Computed properties of Sn2Pt2S7Te (Cm)

The starting structure is that of SnS2 (Fd-3m), with 1/2 of the Sn replaced by Pt and 1/8 of the S replaced by Te in one ordered arrangement.

HSE06: hybrid DFT (our DFT code), gave the structure
r2SCAN: meta-GGA DFT (our DFT code), relaxed for itself
r2SCAN+SOC: meta-GGA DFT (our DFT code), at the HSE06 geometry

Computing times, on virtual CPUs of a shared AMD EPYC server
Method | k-points | One run
HSE06 (our DFT code) | 2×2×2 | 74 s on 1 CPU
r2SCAN (our DFT code) | 4×4×4 | 1.8 min on 1 CPU
SCAN+rVV10 (VASP) | 4×4×4 | not given
r2SCAN+SOC (our DFT code) | 4×4×4 | 3.6 min on 2 CPUs
HSEsol (VASP) | 3×3×2 | not given
One run is the wall time to compute the 12-atom cell from scratch, at fixed geometry with those k-points, plus any analysis of its bands, orbitals and charges, which differs between methods. Semilocal runs correct the energies, forces and stresses of HSE06 (our DFT code) for a coarse k-mesh, and a single run's time leaves them out.

The formation energy's elemental references include the S8 molecule. The HSE06 k-mesh is coarse, which can put its gap about 0.05 eV off.

Property | Method and value
Band gap (eV) | HSE06 gives 1.18, r2SCAN gives 0.66, r2SCAN+SOC gives 0.70
Formation energy (eV/atom) | HSE06 gives −0.439, r2SCAN gives −0.478
Volume per atom (Å³) | HSE06 gives 23.14, r2SCAN gives 23.28
Harmonic-mean electron mass (m_e) | r2SCAN gives 0.407, r2SCAN+SOC gives 0.421
Harmonic-mean hole mass (m_e) | r2SCAN gives 0.42, r2SCAN+SOC gives 0.44

In HSE06 the gap is indirect.

At 0 K, HSE06 finds no imaginary vibration at the zone centre.

The crystal is monoclinic (Cm). Its primitive cell in POSCAR format:
Sn2Pt2S7Te
1.0
3.496 -3.6526 5.1667
3.496 3.6526 5.1667
-7.3604 0 -0.0047
S Sn Te Pt
7 2 1 2
Direct
0.8525 0.362 0.6049
0.362 0.8525 0.6049
0.3788 0.3788 0.1701
0.8784 0.8784 0.1481
0.4002 0.89 0.1431
0.89 0.4002 0.1431
0.8707 0.8707 0.5782
0.6237 0.6237 0.3717
0.6347 0.6347 0.8826
0.3587 0.3587 0.6087
0.1203 0.6299 0.3724
0.6299 0.1203 0.3724